Relaxed structures: Ca2Au2AsSb

In Ca2Au2AsSb, every Sb atom was replaced by P or Bi. Each began in the structure of Ca2Au2AsSb, and the atoms and the lattice relaxed within its symmetry.

Ca2Au2AsSb (P3m1), relaxed in PBEsol+D3 (GPAW):
{"group": "P3m1", "cell": {"a": 4.512, "c": 7.498}, "sites": [["As", "1a", 0, 0, 0.2743], ["Au", "1a", 0, 0, 0.691], ["Au", "1c", "2/3", "1/3", 0.2081], ["Ca", "1b", "1/3", "2/3", 0.4809], ["Ca", "1b", "1/3", "2/3", 0.9997], ["Sb", "1c", "2/3", "1/3", 0.7715]]}

Ca2Au2AsSb (P3m1), relaxed in OFR2 (VASP):
{"group": "P3m1", "cell": {"a": 4.512, "c": 7.866}, "sites": [["As", "1a", 0, 0, 0.2595], ["Au", "1a", 0, 0, 0.705], ["Au", "1c", "2/3", "1/3", 0.2198], ["Ca", "1b", "1/3", "2/3", 0.4801], ["Ca", "1b", "1/3", "2/3", 0.9994], ["Sb", "1c", "2/3", "1/3", 0.7616]]}

Ca2Au2AsSb (P3m1), relaxed in HSE06 (our DFT code):
{"group": "P3m1", "cell": {"a": 4.543, "c": 8.066}, "sites": [["As", "1a", 0, 0, 0.2512], ["Au", "1a", 0, 0, 0.7145], ["Au", "1c", "2/3", "1/3", 0.2266], ["Ca", "1b", "1/3", "2/3", 0.4798], ["Ca", "1b", "1/3", "2/3", 0.9984], ["Sb", "1c", "2/3", "1/3", 0.7549]]}

Ca2Au2AsSb (P3m1), relaxed in optB88-vdW (CP2K):
{"group": "P3m1", "cell": {"a": 4.6, "c": 7.899}, "sites": [["As", "1a", 0, 0, 0.2675], ["Au", "1a", 0, 0, 0.6924], ["Au", "1c", "2/3", "1/3", 0.2134], ["Ca", "1b", "1/3", "2/3", 0.0015], ["Ca", "1b", "1/3", "2/3", 0.4817], ["Sb", "1c", "2/3", "1/3", 0.7689]]}

Ca2Au2AsP (P3m1), relaxed in optB88-vdW (CP2K):
{"group": "P3m1", "cell": {"a": 4.386, "c": 7.92}, "sites": [["As", "1a", 0, 0, 0.2508], ["Au", "1a", 0, 0, 0.7323], ["Au", "1c", "2/3", "1/3", 0.2251], ["Ca", "1b", "1/3", "2/3", 0.491], ["Ca", "1b", "1/3", "2/3", 0.9824], ["P", "1c", "2/3", "1/3", 0.7438]]}

Ca2Au2AsBi (P3m1), unstable to distortion according to a learned potential, relaxed in PBEsol+D3 (GPAW):
{"group": "P3m1", "cell": {"a": 4.589, "c": 7.445}, "sites": [["As", "1a", 0, 0, 0.2824], ["Au", "1a", 0, 0, 0.6664], ["Au", "1c", "2/3", "1/3", 0.2078], ["Bi", "1c", "2/3", "1/3", 0.7812], ["Ca", "1b", "1/3", "2/3", 0.0065], ["Ca", "1b", "1/3", "2/3", 0.4811]]}

Ca2Au2AsBi (P3m1), unstable to distortion according to a learned potential, relaxed in r2SCAN (our DFT code):
{"group": "P3m1", "cell": {"a": 4.606, "c": 7.955}, "sites": [["As", "1a", 0, 0, 0.2638], ["Au", "1a", 0, 0, 0.6836], ["Au", "1c", "2/3", "1/3", 0.2189], ["Bi", "1c", "2/3", "1/3", 0.7711], ["Ca", "1b", "1/3", "2/3", 0.0074], ["Ca", "1b", "1/3", "2/3", 0.4805]]}

Ca2Au2AsBi (P3m1), unstable to distortion according to a learned potential, relaxed in OFR2 (VASP):
{"group": "P3m1", "cell": {"a": 4.591, "c": 7.699}, "sites": [["As", "1a", 0, 0, 0.275], ["Au", "1a", 0, 0, 0.6745], ["Au", "1c", "2/3", "1/3", 0.2118], ["Bi", "1c", "2/3", "1/3", 0.7766], ["Ca", "1b", "1/3", "2/3", 0.0067], ["Ca", "1b", "1/3", "2/3", 0.4807]]}

Ca2Au2AsBi (P3m1), unstable to distortion according to a learned potential, relaxed in HSE06 (our DFT code):
{"group": "P3m1", "cell": {"a": 4.614, "c": 7.946}, "sites": [["As", "1a", 0, 0, 0.2651], ["Au", "1a", 0, 0, 0.6856], ["Au", "1c", "2/3", "1/3", 0.2186], ["Bi", "1c", "2/3", "1/3", 0.7708], ["Ca", "1b", "1/3", "2/3", 0.005], ["Ca", "1b", "1/3", "2/3", 0.4803]]}

Ca2Au2AsBi (P3m1), unstable to distortion according to a learned potential, relaxed in optB88-vdW (CP2K):
{"group": "P3m1", "cell": {"a": 4.686, "c": 7.813}, "sites": [["As", "1a", 0, 0, 0.2804], ["Au", "1a", 0, 0, 0.6624], ["Au", "1c", "2/3", "1/3", 0.2075], ["Bi", "1c", "2/3", "1/3", 0.7803], ["Ca", "1b", "1/3", "2/3", 0.0126], ["Ca", "1b", "1/3", "2/3", 0.4822]]}
